Relaxed structures: Sn2GeSi

Superlattices of Sn2GeSi and Pb2GeSi were built with (001) interfaces. Each has n planes of Sn and then n of Pb, and n was varied. Each stands free: its atoms and lattice relaxed, so the two kinds of layer share one in-plane lattice. The two pure crystals are given unstrained, in the same structure.

SnPbGeSi (Pmm2), 3 + 3 superlattice, relaxed in PBEsol (GPAW):
{"group": "Pmm2", "cell": {"a": 4.339, "b": 4.345, "c": 18.458}, "sites": [["Ge", "1a", 0, 0, 0.1643], ["Ge", "1a", 0, 0, 0.4977], ["Ge", "1a", 0, 0, 0.8405], ["Pb", "1b", 0, 0.5, 0.5849], ["Pb", "1c", 0.5, 0, 0.4104], ["Pb", "1c", 0.5, 0, 0.753], ["Si", "1d", 0.5, 0.5, 0.0025], ["Si", "1d", 0.5, 0.5, 0.3261], ["Si", "1d", 0.5, 0.5, 0.6692], ["Sn", "1b", 0, 0.5, 0.2468], ["Sn", "1b", 0, 0.5, 0.9227], ["Sn", "1c", 0.5, 0, 0.0819]]}

SnPbGeSi (P-4m2), 4 + 4 superlattice, relaxed in PBEsol (GPAW):
{"group": "P-4m2", "cell": {"a": 4.34, "c": 24.634}, "sites": [["Ge", "1a", 0, 0, 0], ["Ge", "1d", 0, 0, 0.5], ["Ge", "2e", 0, 0, 0.2573], ["Pb", "2g", 0, 0.5, 0.0656], ["Pb", "2g", 0, 0.5, 0.8083], ["Si", "2f", 0.5, 0.5, 0.1288], ["Si", "2f", 0.5, 0.5, 0.3787], ["Sn", "2g", 0, 0.5, 0.319], ["Sn", "2g", 0, 0.5, 0.5617]]}
